Relaxed structures: InGaAl2O6

One point defect at a time was put into InGaAl2O6: Al vacancy (site 1 of 2); In-on-Al antisite (site 2 of 2). The perfect cell has 40 atoms. Its lattice was held, and the atoms relaxed.

InGaAl2O6 (R3), relaxed in r2SCAN (VASP):
{"group": "R3", "cell": {"a": 4.997, "c": 13.564}, "sites": [["Al", "3a", 0, 0, 0.1531], ["Al", "3a", 0, 0, 0.8477], ["Ga", "3a", 0, 0, 0.6404], ["In", "3a", 0, 0, 0.3656], ["O", "9b", 0.021, 0.3973, 0.4208], ["O", "9b", 0.0222, 0.6698, 0.9103]]}

A neutral Al vacancy (site 1 of 2) in InGaAl2O6 (R3), 40-atom cell, spin-polarized, relaxed in r2SCAN (VASP):
{"group": "R3", "cell": {"a": 9.993, "c": 13.564}, "sites": [["Al", "3a", 0, 0, 0.8483], ["Al", "9b", 0.1603, 0.3387, 0.1835], ["Al", "9b", 0.1615, 0.8281, 0.489], ["Ga", "3a", 0, 0, 0.6428], ["Ga", "9b", 0.0054, 0.5049, 0.6303], ["In", "3a", 0, 0, 0.3342], ["In", "9b", 0.0003, 0.4944, 0.3683], ["O", "9b", 0.0025, 0.1754, 0.2468], ["O", "9b", 0.005, 0.6792, 0.5751], ["O", "9b", 0.0148, 0.1777, 0.5798], ["O", "9b", 0.0257, 0.3587, 0.0946], ["O", "9b", 0.0477, 0.8298, 0.08], ["O", "9b", 0.1533, 0.6779, 0.0884], ["O", "9b", 0.1553, 0.1371, 0.7567], ["O", "9b", 0.1738, 0.0182, 0.9147]]}

A neutral In-on-Al antisite (site 2 of 2) in InGaAl2O6 (R3), 40-atom cell, relaxed in r2SCAN (VASP):
{"group": "R3", "cell": {"a": 9.993, "c": 13.564}, "sites": [["Al", "3a", 0, 0, 0.1526], ["Al", "9b", 0.0007, 0.5013, 0.8482], ["Al", "9b", 0.0071, 0.502, 0.1529], ["Ga", "3a", 0, 0, 0.6405], ["Ga", "9b", 0.1695, 0.8287, 0.9761], ["In", "3a", 0, 0, 0.3654], ["In", "3a", 0, 0, 0.862], ["In", "9b", 0.0039, 0.5008, 0.3672], ["O", "9b", 0.0047, 0.1565, 0.2434], ["O", "9b", 0.0074, 0.173, 0.5751], ["O", "9b", 0.0107, 0.6763, 0.5751], ["O", "9b", 0.0303, 0.8543, 0.0855], ["O", "9b", 0.0347, 0.3553, 0.0878], ["O", "9b", 0.1465, 0.4671, 0.5805], ["O", "9b", 0.1468, 0.6784, 0.0866], ["O", "9b", 0.1676, 0.1365, 0.7481]]}

A neutral In-on-Al antisite (site 2 of 2) in InGaAl2O6 (R3), 40-atom cell, relaxed in PBEsol (VASP):
{"group": "R3", "cell": {"a": 10.016, "c": 13.563}, "sites": [["Al", "3a", 0, 0, 0.1526], ["Al", "9b", 0.0007, 0.5012, 0.8485], ["Al", "9b", 0.0068, 0.502, 0.1529], ["Ga", "3a", 0, 0, 0.64], ["Ga", "9b", 0.1693, 0.8287, 0.9757], ["In", "3a", 0, 0, 0.3657], ["In", "3a", 0, 0, 0.862], ["In", "9b", 0.0037, 0.5008, 0.3675], ["O", "9b", 0.0044, 0.1561, 0.2435], ["O", "9b", 0.0078, 0.1733, 0.5753], ["O", "9b", 0.011, 0.6764, 0.5752], ["O", "9b", 0.0304, 0.8541, 0.0855], ["O", "9b", 0.0344, 0.3549, 0.0876], ["O", "9b", 0.1466, 0.4671, 0.5806], ["O", "9b", 0.1471, 0.6787, 0.0865], ["O", "9b", 0.1671, 0.1364, 0.7479]]}
